Relaxed structures: SiGe5N8

One point defect at a time was put into SiGe5N8: N vacancy (site 2 of 8); N vacancy (site 3 of 8); Cu interstitial. The perfect cell has 28 atoms. Its lattice was held, and the atoms relaxed.

A neutral N vacancy (site 2 of 8) in SiGe5N8 (Pm), 28-atom cell, spin-polarized, relaxed in PBEsol (GPAW):
27
Lattice="0 0 6.1344 8.0084 -0.0033 0 4.0013 6.9542 0" pbc="T T T"
Ge 5.526 1.331 0.767
Ge 2.271 1.742 0.767
N 7.084 2.373 0.767
Ge 4.247 3.802 0.767
N 10.628 4.807 0.767
N 6.506 6.81 0.767
N 5.499 0.239 2.275
N 1.328 2.132 2.328
Si 7.769 2.888 2.313
N 5.121 4.512 2.266
N 8.004 4.611 2.303
Ge 9.707 5.331 2.279
Ge 6.535 5.732 2.275
Ge 5.503 1.228 3.834
Ge 2.241 1.607 3.834
N 3.969 2.285 3.834
N 6.968 2.398 3.834
Ge 4.252 4.115 3.834
N 10.592 4.899 3.834
N 6.424 6.716 3.834
N 1.328 2.132 5.34
N 5.499 0.239 5.393
Si 7.769 2.888 5.355
N 5.121 4.512 5.402
N 8.004 4.611 5.365
Ge 9.707 5.331 5.389
Ge 6.535 5.732 5.393

A neutral N vacancy (site 3 of 8) in SiGe5N8 (Pm), 28-atom cell, spin-polarized, relaxed in PBEsol (GPAW):
27
Lattice="0 0 6.1344 8.0084 -0.0033 0 4.0013 6.9542 0" pbc="T T T"
Ge 5.478 1.191 0.767
Ge 2.285 1.677 0.768
N 4.021 2.333 0.759
N 6.954 2.362 0.767
Ge 4.342 4.171 0.833
N 10.564 4.768 0.794
N 6.572 6.78 0.789
N 5.535 0.172 2.3
N 1.338 2.118 2.3
Si 7.745 2.815 2.3
N 7.915 4.546 2.3
Ge 9.632 5.273 2.3
Ge 6.438 5.69 2.3
Ge 5.478 1.191 3.834
Ge 2.285 1.677 3.832
N 4.021 2.333 3.842
N 6.954 2.362 3.834
Ge 4.342 4.171 3.768
N 10.564 4.768 3.807
N 6.572 6.78 3.812
N 5.5 0.167 5.368
N 1.338 2.123 5.368
Si 7.748 2.848 5.368
N 8.007 4.571 5.368
N 5.09 4.713 5.368
Ge 9.721 5.273 5.368
Ge 6.595 5.77 5.368

A neutral Cu interstitial in SiGe5N8 (Pm), 28-atom cell, relaxed in PBEsol (GPAW):
29
Lattice="0 0 6.1344 8.0084 -0.0033 0 4.0013 6.9542 0" pbc="T T T"
Ge 5.484 1.169 0.727
Ge 2.274 1.683 0.726
N 6.885 2.439 0.726
Ge 4.269 4.163 0.735
N 10.461 4.564 0.731
N 6.785 6.827 0.729
N 4.027 2.325 0.774
Cu 7.998 0.044 2.27
N 5.898 0.138 2.27
N 1.164 1.845 2.27
Si 7.679 2.827 2.27
N 7.957 4.54 2.27
N 4.882 5.101 2.27
Ge 9.675 5.206 2.27
Ge 6.626 5.813 2.27
Ge 5.484 1.17 3.813
Ge 2.273 1.683 3.814
N 4.027 2.325 3.769
N 6.885 2.439 3.813
Ge 4.269 4.163 3.804
N 10.461 4.564 3.809
N 6.785 6.827 3.81
N 5.658 0.139 5.337
N 1.258 2.016 5.337
Si 7.716 2.846 5.337
N 7.966 4.555 5.337
N 5.014 4.862 5.337
Ge 9.668 5.233 5.337
Ge 6.614 5.793 5.337
